Relaxed structures: GeBiGaTe4

In a sheet of GeBiGaTe4, every Bi atom was replaced by Sc, In or Sb. Each began in the structure of GeBiGaTe4, and the atoms and the in-plane lattice relaxed within its symmetry.

A sheet of GeBiGaTe4, unstable to distortion according to a learned potential, relaxed in r2SCAN (VASP):
7
Lattice="4.2072 0 0 -2.1036 3.6435 0 0 0 23.631" pbc="T T F"
Te 0 0 6.523
Ga 0 2.429 7.826
Te 2.104 1.215 9.755
Ge 0 0 11.414
Te 0 2.429 13.13
Bi 2.104 1.215 15.303
Te 0 0 17.11

A sheet of GeBiGaTe4, unstable to distortion according to a learned potential, relaxed in PBEsol (VASP):
7
Lattice="4.1491 0 0 -2.0746 3.5932 0 0 0 23.631" pbc="T T F"
Te 0 0 6.55
Ga 0 2.395 7.871
Te 2.075 1.198 9.762
Ge 0 0 11.409
Te 0 2.395 13.11
Bi 2.075 1.198 15.267
Te 0 0 17.091

A sheet of GeBiGaTe4, unstable to distortion according to a learned potential, relaxed in r2SCAN+rVV10 (VASP):
7
Lattice="4.1844 0 0 -2.0922 3.6238 0 0 0 23.631" pbc="T T F"
Te 0 0 6.525
Ga 0 2.416 7.836
Te 2.092 1.208 9.749
Ge 0 0 11.414
Te 0 2.416 13.127
Bi 2.092 1.208 15.295
Te 0 0 17.113

A sheet of GeScGaTe4, unstable to distortion according to a learned potential, relaxed in r2SCAN (VASP):
7
Lattice="4.105 0 0 -2.0525 3.555 0 0 0 23.3291" pbc="T T F"
Te 0 0 6.341
Ga 0 2.37 7.67
Te 2.052 1.185 9.692
Ge 0 0 11.343
Te 0 2.37 13.206
Sc 2.052 1.185 15.134
Te 0 0 16.684

A sheet of GeScGaTe4, unstable to distortion according to a learned potential, relaxed in PBEsol (VASP):
7
Lattice="4.0248 0 0 -2.0124 3.4856 0 0 0 23.3291" pbc="T T F"
Te 0 0 6.311
Ga 0 2.324 7.67
Te 2.012 1.162 9.688
Ge 0 0 11.329
Te 0 2.324 13.235
Sc 2.012 1.162 15.122
Te 0 0 16.714

A sheet of GeInGaTe4, unstable to distortion according to a learned potential, relaxed in r2SCAN (VASP):
7
Lattice="4.1582 0 0 -2.0791 3.6011 0 0 0 23.394" pbc="T T F"
Te 0 0 6.453
Ga 0 2.401 7.767
Te 2.079 1.2 9.729
Ge 0 0 11.388
Te 0 2.401 13.112
In 2.079 1.2 15.155
Te 0 0 16.683

A sheet of GeInGaTe4, unstable to distortion according to a learned potential, relaxed in PBEsol (VASP):
7
Lattice="4.1101 0 0 -2.055 3.5594 0 0 0 23.394" pbc="T T F"
Te 0 0 6.492
Ga 0 2.373 7.824
Te 2.055 1.186 9.735
Ge 0 0 11.389
Te 0 2.373 13.087
In 2.055 1.186 15.109
Te 0 0 16.653

A sheet of GeSbGaTe4, unstable to distortion according to a learned potential, relaxed in r2SCAN (VASP):
7
Lattice="4.1745 0 0 -2.0873 3.6153 0 0 0 23.3468" pbc="T T F"
Te 0 0 6.409
Ga 0 2.41 7.723
Te 2.087 1.205 9.656
Ge 0 0 11.327
Te 0 2.41 13.061
Sb 2.087 1.205 15.105
Te 0 0 16.848

A sheet of GeSbGaTe4, unstable to distortion according to a learned potential, relaxed in PBEsol (VASP):
7
Lattice="4.1206 0 0 -2.0603 3.5686 0 0 0 23.3468" pbc="T T F"
Te 0 0 6.434
Ga 0 2.379 7.765
Te 2.06 1.19 9.663
Ge 0 0 11.32
Te 0 2.379 13.045
Sb 2.06 1.19 15.072
Te 0 0 16.829

A sheet of GeSbGaTe4, unstable to distortion according to a learned potential, relaxed in r2SCAN+rVV10 (VASP):
7
Lattice="4.1525 0 0 -2.0763 3.5962 0 0 0 23.3468" pbc="T T F"
Te 0 0 6.405
Ga 0 2.397 7.724
Te 2.076 1.199 9.647
Ge 0 0 11.328
Te 0 2.397 13.059
Sb 2.076 1.199 15.107
Te 0 0 16.859

A sheet of GeInGaTe4, held on the lattice of GeBiGaTe4, relaxed in r2SCAN (VASP):
7
Lattice="4.2072 0 0 -2.1036 3.6436 0 0 0 23.631" pbc="T T F"
Te 0 0 6.611
Ga 0 2.429 7.904
Te 2.104 1.215 9.865
Ge 0 0 11.501
Te 0 2.429 13.204
In 2.104 1.215 15.235
Te 0 0 16.74

A sheet of GeInGaTe4, held on the lattice of GeBiGaTe4, relaxed in PBEsol (VASP):
7
Lattice="4.1494 0 0 -2.0747 3.5935 0 0 0 23.631" pbc="T T F"
Te 0 0 6.651
Ga 0 2.396 7.965
Te 2.075 1.198 9.871
Ge 0 0 11.502
Te 0 2.396 13.176
In 2.075 1.198 15.186
Te 0 0 16.71
